Relaxed structures: NaNO3

Biaxial strain was applied to NaNO3 in the (0001) plane. Positive strain is tensile. The atoms and the rest of the lattice relaxed, so that the only stress is the imposed one.

NaNO3 (R-3c), relaxed in PBE+D3 (CP2K):
{"group": "R-3c", "cell": {"a": 5.124, "c": 16.67}, "sites": [["N", "6a", 0, 0, 0.25], ["Na", "6b", 0, 0, 0], ["O", "18e", 0, 0.2476, 0.25]]}

NaNO3 (R-3c), -2.4% biaxial strain in the (0001) plane, relaxed in PBEsol (VASP):
{"group": "R-3c", "cell": {"a": 4.99, "c": 16.945}, "sites": [["N", "6a", 0, 0, 0.25], ["Na", "6b", 0, 0, 0], ["O", "18e", 0, 0.2525, 0.75]]}

NaNO3 (R-3c), -2.4% biaxial strain in the (0001) plane, relaxed in PBE+D3 (CP2K):
{"group": "R-3c", "cell": {"a": 5.0, "c": 17.196}, "sites": [["N", "6a", 0, 0, 0.25], ["Na", "6b", 0, 0, 0], ["O", "18e", 0, 0.2535, 0.75]]}

NaNO3 (R-3c), -1.2% biaxial strain in the (0001) plane, relaxed in PBEsol (VASP):
{"group": "R-3c", "cell": {"a": 5.051, "c": 16.684}, "sites": [["N", "6a", 0, 0, 0.25], ["Na", "6b", 0, 0, 0], ["O", "18e", 0, 0.2495, 0.75]]}

NaNO3 (R-3c), -1.2% biaxial strain in the (0001) plane, relaxed in PBE+D3 (CP2K):
{"group": "R-3c", "cell": {"a": 5.062, "c": 16.927}, "sites": [["N", "6a", 0, 0, 0.25], ["Na", "6b", 0, 0, 0], ["O", "18e", 0, 0.2506, 0.75]]}

NaNO3 (R-3c), +1.2% biaxial strain in the (0001) plane, relaxed in PBEsol (VASP):
{"group": "R-3c", "cell": {"a": 5.174, "c": 16.218}, "sites": [["N", "6a", 0, 0, 0.25], ["Na", "6b", 0, 0, 0], ["O", "18e", 0, 0.2438, 0.25]]}

NaNO3 (R-3c), +1.2% biaxial strain in the (0001) plane, relaxed in PBE+D3 (CP2K):
{"group": "R-3c", "cell": {"a": 5.185, "c": 16.433}, "sites": [["N", "6a", 0, 0, 0.25], ["Na", "6b", 0, 0, 0], ["O", "18e", 0, 0.2448, 0.75]]}

NaNO3 (R-3c), +2.4% biaxial strain in the (0001) plane, relaxed in PBEsol (VASP):
{"group": "R-3c", "cell": {"a": 5.236, "c": 16.01}, "sites": [["N", "6a", 0, 0, 0.25], ["Na", "6b", 0, 0, 0], ["O", "18e", 0, 0.241, 0.25]]}

NaNO3 (R-3c), +2.4% biaxial strain in the (0001) plane, relaxed in PBE+D3 (CP2K):
{"group": "R-3c", "cell": {"a": 5.246, "c": 16.202}, "sites": [["N", "6a", 0, 0, 0.25], ["Na", "6b", 0, 0, 0], ["O", "18e", 0, 0.2421, 0.25]]}

NaNO3 (R-3c), +2.4% biaxial strain in the (0001) plane, other dimensions held, relaxed in PBEsol (VASP):
{"group": "R-3c", "cell": {"a": 5.236, "c": 16.441}, "sites": [["N", "6a", 0, 0, 0.25], ["Na", "6b", 0, 0, 0], ["O", "18e", 0, 0.2412, 0.25]]}

NaNO3 (R-3c), +2.4% biaxial strain in the (0001) plane, other dimensions held, relaxed in PBE+D3 (CP2K):
{"group": "R-3c", "cell": {"a": 5.246, "c": 16.674}, "sites": [["N", "6a", 0, 0, 0.25], ["Na", "6b", 0, 0, 0], ["O", "18e", 0, 0.2422, 0.25]]}
